Crystal record: Ag2CoSn (Pm)

This crystal was built from Ag2NiSn (Pm; itself made from Ag3Sn by substitution) by replacing Ni by Co.

PBEsol: plane-wave DFT, gave the structure
MACE-MPA-0: machine-learned potential, relaxed for itself

Computing times, on virtual CPUs of a shared Intel Xeon (Granite Rapids) server
Method | k-points | One run
PBEsol | 7×8×7 | 2.5 min on 8 CPUs
MACE-MPA-0 | n/a | under 1 s on 1 CPU
One run is the wall time to compute the 8-atom cell from scratch, at fixed geometry with those k-points, plus any analysis of its bands, orbitals and charges, which differs between methods.

The density of states is a broadened average over interpolated bands, and can be 20% or more from the value at the Fermi level itself. The spins were started parallel, and another order may lie lower.

The crystal is monoclinic, Pm (No. 6), with a = 4.931 Å, b = 4.575 Å, c = 5.809 Å, β = 90.5°. Its sites are Co 1b (0.368, 1/2, 0.028), 1b (0.796, 1/2, 0.227); Ag 1a (0.680, 0, 0.503), 1a (0.179, 0, 0.754), 1b (0.851, 1/2, 0.758), 1a (0.145, 0, 0.240); Sn 1a (0.656, 0, 0.011), 1b (0.324, 1/2, 0.480).

Property | PBEsol | MACE-MPA-0
Formation energy (eV/atom) | 0.165 | 0.169
Spin moment per atom (μB) | 0.34 | n/a
Volume per atom (Å³) | 16.38 | 17.43
Bulk modulus (GPa) | n/a | 77
Density of states at E_F (states/eV per atom) | 0.78 | n/a

It has no band gap in PBEsol, and the states at the Fermi level are mainly Co d.

At 0 K, MACE-MPA-0 finds it unstable, with imaginary vibration in a supercell of 64 atoms (down to 41i cm⁻¹). In PBEsol it is unstable against its elements.